Orthorhombic Cs2NF from first principles

The starting structure is that of CsO (Immm), with O replaced by equal parts of N and F in one ordered arrangement.

Method
The geometry is from PBEsol (420 eV cutoff) under symmetry constraints. Values from the machine-learned potential PET-MAD-S 1.6 follow a separate relaxation.

Computing times, on virtual CPUs of a shared Intel Xeon (Granite Rapids) server
Method | k-points | One run
PBEsol | 11×11×11 | 80 s on 2 CPUs
r2SCAN | 11×11×11 | 2 min on 1 CPU
PET-MAD-S 1.6 | n/a | under 1 s on 1 CPU
One run is the wall time to compute the 4-atom cell from scratch, at fixed geometry with those k-points, plus any analysis of its bands, orbitals and charges, which differs between methods.

The density of states is a broadened average over interpolated bands, and can be 20% or more from the value at the Fermi level itself. The Fermi velocity is from interpolated bands, which at times puts it 10 to 20% too low.

Structure
The crystal is orthorhombic (Imm2). Its primitive cell in extended XYZ format, in Å:
4
Lattice="-1.8513 3.7393 3.6653 1.8513 -3.7393 3.6653 1.8513 3.7393 -3.6653" pbc="T T T"
N 0 0 5.285
F 0 0 2.087
Cs 1.851 -1.76 3.645
Cs 1.851 1.76 3.645

Properties
Property | Method and value
Formation energy (eV/atom) | PBEsol gives −0.371, PET-MAD-S 1.6 gives −0.417
Volume per atom (Å³) | PBEsol gives 25.37, PET-MAD-S 1.6 gives 26.88
Density of states at E_F (states/eV per atom) | PBEsol gives 1.33
Highest phonon at Γ (cm⁻¹) | PBEsol gives 244, PET-MAD-S 1.6 gives 240
Mean Fermi velocity (10⁵ m/s) | PBEsol gives 1.8

It has no band gap in PBEsol, and the states at the Fermi level are mainly N p.

Stability
At 0 K, PBEsol finds it unstable, with imaginary vibration at the zone centre (down to 140i cm⁻¹).